Relaxed structures: NiAu3

Films of NiAu3 with (110) faces were cut to different thicknesses. Each has the bulk's composition, and bare surfaces. The in-plane lattice was held at the bulk's, and all atoms relaxed.

The (110) surface of NiAu3 (P4/mmm), 4.1 Å film, spin-polarized, relaxed in PBEsol:
8
Lattice="7.3735 0 0 0 4.0767 0 0 0 15.0386" pbc="T T F"
Au 1.705 0 6.457
Au 5.669 0 6.457
Au 3.687 2.038 6.494
Ni 0 2.038 6.712
Ni 0 0 8.326
Au 3.687 0 8.544
Au 1.705 2.038 8.582
Au 5.669 2.038 8.582

The (110) surface of NiAu3 (P4/mmm), 4.1 Å film, spin-polarized, relaxed in r2SCAN (doubtful):
8
Lattice="7.411 0 0 0 4.1195 0 0 0 15.0386" pbc="T T F"
Au 1.659 0 6.425
Au 5.752 0 6.425
Au 3.706 2.06 6.513
Ni 0 2.06 6.593
Ni 0 0 8.446
Au 3.706 0 8.525
Au 1.659 2.06 8.613
Au 5.752 2.06 8.613

The (110) surface of NiAu3 (P4/mmm), 6.1 Å film, relaxed in PBEsol:
12
Lattice="7.3735 0 0 0 4.0767 0 0 0 17.0773" pbc="T T F"
Au 1.621 0 6.492
Au 5.752 0 6.492
Au 3.687 2.038 6.462
Ni 0 2.038 6.687
Ni 0 0 8.539
Au 3.687 0 8.539
Au 1.737 2.038 8.539
Au 5.636 2.038 8.539
Ni 0 2.038 10.391
Au 1.621 0 10.585
Au 5.752 0 10.585
Au 3.687 2.038 10.616

The (110) surface of NiAu3 (P4/mmm), 6.1 Å film, relaxed in r2SCAN:
12
Lattice="7.411 0 0 0 4.1195 0 0 0 17.0773" pbc="T T F"
Au 1.607 0 6.465
Au 5.804 0 6.465
Au 3.706 2.06 6.452
Ni 0 2.06 6.654
Ni 0 0 8.539
Au 3.706 0 8.539
Au 1.726 2.06 8.539
Au 5.685 2.06 8.539
Ni 0 2.06 10.424
Au 1.607 0 10.613
Au 5.804 0 10.613
Au 3.706 2.06 10.625

The (110) surface of NiAu3 (P4/mmm), 8.2 Å film, relaxed in PBEsol:
16
Lattice="7.3735 0 0 0 4.0767 0 0 0 19.1159" pbc="T T F"
Au 1.628 0 6.494
Au 5.745 0 6.494
Au 3.687 2.038 6.497
Ni 0 2.038 6.658
Ni 0 0 8.515
Au 3.687 0 8.506
Au 1.675 2.038 8.558
Au 5.699 2.038 8.558
Au 1.675 0 10.557
Au 5.699 0 10.557
Ni 0 2.038 10.601
Au 3.687 2.038 10.61
Ni 0 0 12.458
Au 3.687 0 12.618
Au 1.628 2.038 12.622
Au 5.745 2.038 12.622

The (110) surface of NiAu3 (P4/mmm), 8.2 Å film, relaxed in r2SCAN:
16
Lattice="7.411 0 0 0 4.1195 0 0 0 19.1159" pbc="T T F"
Au 1.613 0 6.455
Au 5.798 0 6.455
Au 3.706 2.06 6.473
Ni 0 2.06 6.623
Ni 0 0 8.504
Au 3.706 0 8.495
Au 1.668 2.06 8.55
Au 5.743 2.06 8.55
Au 1.668 0 10.566
Au 5.743 0 10.566
Ni 0 2.06 10.612
Au 3.706 2.06 10.621
Ni 0 0 12.493
Au 3.706 0 12.643
Au 1.613 2.06 12.661
Au 5.798 2.06 12.661

The (110) surface of NiAu3 (P4/mmm), 10.2 Å film, relaxed in PBEsol:
20
Lattice="7.3735 0 0 0 4.0767 0 0 0 21.1546" pbc="T T F"
Au 1.617 0 6.495
Au 5.756 0 6.495
Au 3.687 2.038 6.496
Ni 0 2.038 6.654
Ni 0 0 8.533
Au 3.687 0 8.51
Au 1.678 2.038 8.558
Au 5.695 2.038 8.558
Au 1.641 0 10.577
Au 5.733 0 10.577
Ni 0 2.038 10.577
Au 3.687 2.038 10.577
Ni 0 0 12.622
Au 3.687 0 12.645
Au 1.678 2.038 12.597
Au 5.695 2.038 12.597
Ni 0 2.038 14.501
Au 1.617 0 14.659
Au 5.756 0 14.659
Au 3.687 2.038 14.658

The (110) surface of NiAu3 (P4/mmm), 10.2 Å film, relaxed in r2SCAN:
20
Lattice="7.411 0 0 0 4.1195 0 0 0 21.1546" pbc="T T F"
Au 1.602 0 6.444
Au 5.809 0 6.444
Au 3.706 2.06 6.458
Ni 0 2.06 6.61
Ni 0 0 8.512
Au 3.706 0 8.485
Au 1.672 2.06 8.539
Au 5.739 2.06 8.539
Au 1.636 0 10.577
Au 5.775 0 10.577
Ni 0 2.06 10.577
Au 3.706 2.06 10.577
Ni 0 0 12.642
Au 1.672 2.06 12.616
Au 5.739 2.06 12.616
Au 3.706 0 12.67
Ni 0 2.06 14.544
Au 1.602 0 14.71
Au 5.809 0 14.71
Au 3.706 2.06 14.697
